Relaxed structures: Ge2BiSb3Te8

Biaxial strain was applied to Ge2BiSb3Te8 in the (001) plane. Positive strain is tensile. Indices refer to the conventional cell of the ordered crystal (Pm). On the hexagonal axes of the simpler crystal in which Sb and Bi aren't told apart, (001) is of the type {0001}. The atoms and the rest of the lattice relaxed, so that the only stress is the imposed one.

Ge2BiSb3Te8 (Pm), relaxed in rev-vdW-DF2 (Quantum ESPRESSO):
{"group": "Pm", "cell": {"a": 7.451, "b": 4.304, "c": 13.97, "beta": 100.18}, "sites": [["Bi", "1a", 0.9969, 0, 0.9947], ["Ge", "1a", 0.5669, 0, 0.7079], ["Ge", "1b", 0.0694, 0.5, 0.7084], ["Sb", "1a", 0.43, 0, 0.2895], ["Sb", "1b", 0.4977, 0.5, 0.9888], ["Sb", "1b", 0.9283, 0.5, 0.2827], ["Te", "1a", 0.134, 0, 0.409], ["Te", "1a", 0.2927, 0, 0.8623], ["Te", "1a", 0.7077, 0, 0.1357], ["Te", "1a", 0.8694, 0, 0.6064], ["Te", "1b", 0.2179, 0.5, 0.1381], ["Te", "1b", 0.3666, 0.5, 0.6047], ["Te", "1b", 0.6394, 0.5, 0.4109], ["Te", "1b", 0.7831, 0.5, 0.8609]]}

Ge2BiSb3Te8 (Pm), -0.8% biaxial strain in the (001) plane, relaxed in rev-vdW-DF2 (Quantum ESPRESSO):
{"group": "Pm", "cell": {"a": 7.39, "b": 4.268, "c": 14.091, "beta": 100.01}, "sites": [["Bi", "1a", 0.9972, 0, 0.9952], ["Ge", "1a", 0.5673, 0, 0.709], ["Ge", "1b", 0.0699, 0.5, 0.7091], ["Sb", "1a", 0.4297, 0, 0.2891], ["Sb", "1b", 0.4975, 0.5, 0.9881], ["Sb", "1b", 0.9279, 0.5, 0.2813], ["Te", "1a", 0.1331, 0, 0.408], ["Te", "1a", 0.2919, 0, 0.8622], ["Te", "1a", 0.7068, 0, 0.1353], ["Te", "1a", 0.8695, 0, 0.6073], ["Te", "1b", 0.2184, 0.5, 0.1382], ["Te", "1b", 0.3672, 0.5, 0.6056], ["Te", "1b", 0.6396, 0.5, 0.4102], ["Te", "1b", 0.7839, 0.5, 0.8613]]}

Ge2BiSb3Te8 (Pm), -1.6% biaxial strain in the (001) plane, relaxed in rev-vdW-DF2 (Quantum ESPRESSO):
{"group": "Pm", "cell": {"a": 7.33, "b": 4.234, "c": 14.213, "beta": 99.84}, "sites": [["Bi", "1a", 0.9974, 0, 0.9959], ["Ge", "1a", 0.5676, 0, 0.7095], ["Ge", "1b", 0.0702, 0.5, 0.7096], ["Sb", "1a", 0.4298, 0, 0.2891], ["Sb", "1b", 0.4974, 0.5, 0.9873], ["Sb", "1b", 0.9274, 0.5, 0.28], ["Te", "1a", 0.1321, 0, 0.4071], ["Te", "1a", 0.2911, 0, 0.8622], ["Te", "1a", 0.706, 0, 0.1351], ["Te", "1a", 0.8697, 0, 0.6079], ["Te", "1b", 0.2189, 0.5, 0.1385], ["Te", "1b", 0.3676, 0.5, 0.6062], ["Te", "1b", 0.64, 0.5, 0.4099], ["Te", "1b", 0.7848, 0.5, 0.8616]]}

Ge2BiSb3Te8 (Pm), -2.4% biaxial strain in the (001) plane, relaxed in rev-vdW-DF2 (Quantum ESPRESSO):
{"group": "Pm", "cell": {"a": 7.271, "b": 4.199, "c": 14.346, "beta": 99.69}, "sites": [["Bi", "1a", 0.9975, 0, 0.9971], ["Ge", "1a", 0.5676, 0, 0.7102], ["Ge", "1b", 0.071, 0.5, 0.7096], ["Sb", "1a", 0.4295, 0, 0.2899], ["Sb", "1b", 0.4974, 0.5, 0.9863], ["Sb", "1b", 0.927, 0.5, 0.2784], ["Te", "1a", 0.1304, 0, 0.4062], ["Te", "1a", 0.2898, 0, 0.8621], ["Te", "1a", 0.7047, 0, 0.135], ["Te", "1a", 0.8695, 0, 0.6087], ["Te", "1b", 0.22, 0.5, 0.1388], ["Te", "1b", 0.3685, 0.5, 0.6064], ["Te", "1b", 0.641, 0.5, 0.4096], ["Te", "1b", 0.7863, 0.5, 0.8618]]}

Ge2BiSb3Te8 (Pm), -2.4% biaxial strain in the (001) plane, other dimensions held, relaxed in rev-vdW-DF2 (Quantum ESPRESSO):
{"group": "Pm", "cell": {"a": 7.271, "b": 4.199, "c": 13.96, "beta": 99.94}, "sites": [["Bi", "1a", 0.9966, 0, 0.9943], ["Ge", "1a", 0.5673, 0, 0.7086], ["Ge", "1b", 0.0705, 0.5, 0.7093], ["Sb", "1a", 0.4304, 0, 0.2918], ["Sb", "1b", 0.4969, 0.5, 0.9871], ["Sb", "1b", 0.9284, 0.5, 0.2832], ["Te", "1a", 0.1338, 0, 0.4126], ["Te", "1a", 0.2899, 0, 0.8583], ["Te", "1a", 0.7059, 0, 0.1359], ["Te", "1a", 0.8691, 0, 0.6053], ["Te", "1b", 0.2194, 0.5, 0.1388], ["Te", "1b", 0.3668, 0.5, 0.6028], ["Te", "1b", 0.6417, 0.5, 0.415], ["Te", "1b", 0.7833, 0.5, 0.857]]}
